Crystal record: NaZn2Al2 (I4/mmm)

This crystal was modelled from KZn2Al2 (I4/mmm; itself made from KIn2Ga2 by substitution) by replacing K by Na.

How was it computed?
VASP relaxed the cell in LDA, with PBE PAW potentials (Na_pv, Al, Zn), a 450 eV cutoff, Gaussian smearing of 0.1 eV. A copy was also relaxed with the machine-learned potential PET-OMat-S.

Computing times, on virtual CPUs of a shared server
Method | k-points | One run
LDA (VASP) | 8×8×8 | 30 s on 1 CPU
PET-OMat-S | n/a | under 1 s on 1 CPU
One run is the wall time to compute the 5-atom cell from scratch, at fixed geometry with those k-points, plus any analysis of its bands, orbitals and charges, which differs between methods.

The cell's proportions changed by 23% as it relaxed. A machine-learned potential finds that this structure, once disturbed, distorts and gains at least 19 meV per atom. The density of states is a broadened average over interpolated bands, and can be 20% or more from the value at the Fermi level itself.

Where are the atoms?
The crystal is tetragonal (I4/mmm). Its primitive cell in fractional coordinates:
a, b, c = 3.882, 3.882, 6.598 Å; α, β, γ = 107.11°, 72.89°, 90°
Al 0.3912 0.6088 0.2175
Al 0.6088 0.3912 0.7825
Na 0 0 0
Zn 0.75 0.75 0.5
Zn 0.25 0.25 0.5

What does the calculation predict?
Formation energy (eV/atom): LDA gives 0.079, PET-OMat-S gives 0.064
Volume per atom (Å³): LDA gives 18.08, PET-OMat-S gives 19.84
Density of states at E_F (states/eV per atom): LDA gives 0.34
Highest phonon at Γ (cm⁻¹): LDA gives 373, PET-OMat-S gives 339

It has no band gap in LDA, and the states at the Fermi level are mainly Zn p and Al p.

What is known of its stability?
At 0 K, LDA finds no imaginary vibration at the zone centre, though PET-OMat-S finds almost no stiffness against one strain. In LDA it is unstable against its elements.